Relaxed structures: ZrPt7

A uniaxial stress strained ZrPt7 along [111]. Positive strain is tensile. The atoms and the rest of the lattice relaxed, so that the only stress is the imposed one.

ZrPt7 (Fm-3m), -3% uniaxial strain along [111], relaxed in r2SCAN (VASP):
{"group": "R-3m", "cell": {"a": 5.701, "c": 13.398}, "sites": [["Pt", "3b", 0, 0, 0.5], ["Pt", "9d", 0, 0.5, 0.5], ["Pt", "9e", 0, 0.5, 0], ["Zr", "3a", 0, 0, 0]]}

ZrPt7 (Fm-3m), -3% uniaxial strain along [111], relaxed in PBEsol (GPAW):
{"group": "R-3m", "cell": {"a": 5.66, "c": 13.306}, "sites": [["Pt", "3b", 0, 0, 0.5], ["Pt", "9d", 0, 0.5, 0.5], ["Pt", "9e", 0, 0.5, 0], ["Zr", "3a", 0, 0, 0]]}

ZrPt7 (Fm-3m), -1.5% uniaxial strain along [111], relaxed in r2SCAN (VASP):
{"group": "R-3m", "cell": {"a": 5.669, "c": 13.605}, "sites": [["Pt", "3b", 0, 0, 0.5], ["Pt", "9d", 0, 0.5, 0.5], ["Pt", "9e", 0, 0.5, 0], ["Zr", "3a", 0, 0, 0]]}

ZrPt7 (Fm-3m), -1.5% uniaxial strain along [111], relaxed in PBEsol (GPAW):
{"group": "R-3m", "cell": {"a": 5.629, "c": 13.512}, "sites": [["Pt", "3b", 0, 0, 0.5], ["Pt", "9d", 0, 0.5, 0.5], ["Pt", "9e", 0, 0.5, 0], ["Zr", "3a", 0, 0, 0]]}

ZrPt7 (Fm-3m), +1.5% uniaxial strain along [111], relaxed in r2SCAN (VASP):
{"group": "R-3m", "cell": {"a": 5.612, "c": 14.02}, "sites": [["Pt", "3b", 0, 0, 0.5], ["Pt", "9d", 0, 0.5, 0.5], ["Pt", "9e", 0, 0.5, 0], ["Zr", "3a", 0, 0, 0]]}

ZrPt7 (Fm-3m), +1.5% uniaxial strain along [111], relaxed in PBEsol (GPAW):
{"group": "R-3m", "cell": {"a": 5.574, "c": 13.923}, "sites": [["Pt", "3b", 0, 0, 0.5], ["Pt", "9d", 0, 0.5, 0.5], ["Pt", "9e", 0, 0.5, 0], ["Zr", "3a", 0, 0, 0]]}

ZrPt7 (Fm-3m), +3% uniaxial strain along [111], relaxed in r2SCAN (VASP):
{"group": "R-3m", "cell": {"a": 5.587, "c": 14.227}, "sites": [["Pt", "3b", 0, 0, 0.5], ["Pt", "9d", 0, 0.5, 0.5], ["Pt", "9e", 0, 0.5, 0], ["Zr", "3a", 0, 0, 0]]}

ZrPt7 (Fm-3m), +3% uniaxial strain along [111], relaxed in PBEsol (GPAW):
{"group": "R-3m", "cell": {"a": 5.55, "c": 14.129}, "sites": [["Pt", "3b", 0, 0, 0.5], ["Pt", "9d", 0, 0.5, 0.5], ["Pt", "9e", 0, 0.5, 0], ["Zr", "3a", 0, 0, 0]]}

ZrPt7 (Fm-3m), +3% uniaxial strain along [111], other dimensions held, relaxed in r2SCAN (VASP):
{"group": "R-3m", "cell": {"a": 5.639, "c": 14.227}, "sites": [["Pt", "3b", 0, 0, 0.5], ["Pt", "9d", 0, 0.5, 0.5], ["Pt", "9e", 0, 0.5, 0], ["Zr", "3a", 0, 0, 0]]}

ZrPt7 (Fm-3m), +3% uniaxial strain along [111], other dimensions held, relaxed in PBEsol (GPAW):
{"group": "R-3m", "cell": {"a": 5.6, "c": 14.129}, "sites": [["Pt", "3b", 0, 0, 0.5], ["Pt", "9d", 0, 0.5, 0.5], ["Pt", "9e", 0, 0.5, 0], ["Zr", "3a", 0, 0, 0]]}
